Relaxed structures: VMo2C2

In VMo2C2, every V atom was replaced by Cr, Nb or Ta. Each began in the structure of VMo2C2, and the atoms and the lattice relaxed within its symmetry.

VMo2C2 (R-3m), relaxed in PBEsol:
{"group": "R-3m", "cell": {"a": 2.952, "c": 21.492}, "sites": [["C", "6c", 0, 0, 0.3891], ["Mo", "6c", 0, 0, 0.2219], ["V", "3a", 0, 0, 0]]}

VMo2C2 (R-3m), relaxed in r2SCAN+rVV10:
{"group": "R-3m", "cell": {"a": 2.965, "c": 21.59}, "sites": [["C", "6c", 0, 0, 0.3891], ["Mo", "6c", 0, 0, 0.2218], ["V", "3a", 0, 0, 0]]}

VMo2C2 (R-3m), relaxed in HSE06:
{"group": "R-3m", "cell": {"a": 2.94, "c": 21.603}, "sites": [["C", "6c", 0, 0, 0.3885], ["Mo", "6c", 0, 0, 0.2223], ["V", "3a", 0, 0, 0]]}

CrMo2C2 (R-3m), spin-polarized, relaxed in PBEsol:
{"group": "R-3m", "cell": {"a": 2.97, "c": 20.949}, "sites": [["C", "6c", 0, 0, 0.388], ["Cr", "3a", 0, 0, 0], ["Mo", "6c", 0, 0, 0.2225]]}

CrMo2C2 (R-3m), spin-polarized, relaxed in r2SCAN+rVV10:
{"group": "R-3m", "cell": {"a": 3.033, "c": 20.749}, "sites": [["C", "6c", 0, 0, 0.3902], ["Cr", "3a", 0, 0, 0], ["Mo", "6c", 0, 0, 0.222]]}

CrMo2C2 (R-3m), spin-polarized, relaxed in HSE06:
{"group": "R-3m", "cell": {"a": 3.042, "c": 20.55}, "sites": [["C", "6c", 0, 0, 0.3915], ["Cr", "3a", 0, 0, 0], ["Mo", "6c", 0, 0, 0.2222]]}

NbMo2C2 (R-3m), relaxed in PBEsol:
{"group": "R-3m", "cell": {"a": 3.043, "c": 22.009}, "sites": [["C", "6c", 0, 0, 0.3946], ["Mo", "6c", 0, 0, 0.2201], ["Nb", "3a", 0, 0, 0]]}

NbMo2C2 (R-3m), relaxed in r2SCAN+rVV10:
{"group": "R-3m", "cell": {"a": 3.058, "c": 22.093}, "sites": [["C", "6c", 0, 0, 0.3946], ["Mo", "6c", 0, 0, 0.22], ["Nb", "3a", 0, 0, 0]]}

NbMo2C2 (R-3m), relaxed in HSE06:
{"group": "R-3m", "cell": {"a": 3.04, "c": 22.043}, "sites": [["C", "6c", 0, 0, 0.3943], ["Mo", "6c", 0, 0, 0.2203], ["Nb", "3a", 0, 0, 0]]}

TaMo2C2 (R-3m), relaxed in PBEsol:
{"group": "R-3m", "cell": {"a": 3.038, "c": 22.051}, "sites": [["C", "6c", 0, 0, 0.3936], ["Mo", "6c", 0, 0, 0.2202], ["Ta", "3a", 0, 0, 0]]}

TaMo2C2 (R-3m), relaxed in r2SCAN+rVV10:
{"group": "R-3m", "cell": {"a": 3.05, "c": 22.129}, "sites": [["C", "6c", 0, 0, 0.3934], ["Mo", "6c", 0, 0, 0.2202], ["Ta", "3a", 0, 0, 0]]}

TaMo2C2 (R-3m), relaxed in HSE06:
{"group": "R-3m", "cell": {"a": 3.037, "c": 22.087}, "sites": [["C", "6c", 0, 0, 0.3935], ["Mo", "6c", 0, 0, 0.2204], ["Ta", "3a", 0, 0, 0]]}

CrMo2C2 (R-3m), held on the lattice of VMo2C2, spin-polarized, relaxed in r2SCAN:
{"group": "R-3m", "cell": {"a": 2.971, "c": 21.632}, "sites": [["C", "6c", 0, 0, 0.3894], ["Cr", "3a", 0, 0, 0], ["Mo", "6c", 0, 0, 0.2214]]}

CrMo2C2 (R-3m), held on the lattice of VMo2C2, spin-polarized, relaxed in PBEsol:
{"group": "R-3m", "cell": {"a": 2.952, "c": 21.491}, "sites": [["C", "6c", 0, 0, 0.3877], ["Cr", "3a", 0, 0, 0], ["Mo", "6c", 0, 0, 0.2227]]}

CrMo2C2 (R-3m), held on the lattice of VMo2C2, spin-polarized, relaxed in r2SCAN+rVV10:
{"group": "R-3m", "cell": {"a": 2.965, "c": 21.593}, "sites": [["C", "6c", 0, 0, 0.3893], ["Cr", "3a", 0, 0, 0], ["Mo", "6c", 0, 0, 0.2213]]}

CrMo2C2 (R-3m), held on the lattice of VMo2C2, spin-polarized, relaxed in HSE06:
{"group": "R-3m", "cell": {"a": 2.941, "c": 21.595}, "sites": [["C", "6c", 0, 0, 0.3902], ["Cr", "3a", 0, 0, 0], ["Mo", "6c", 0, 0, 0.221]]}
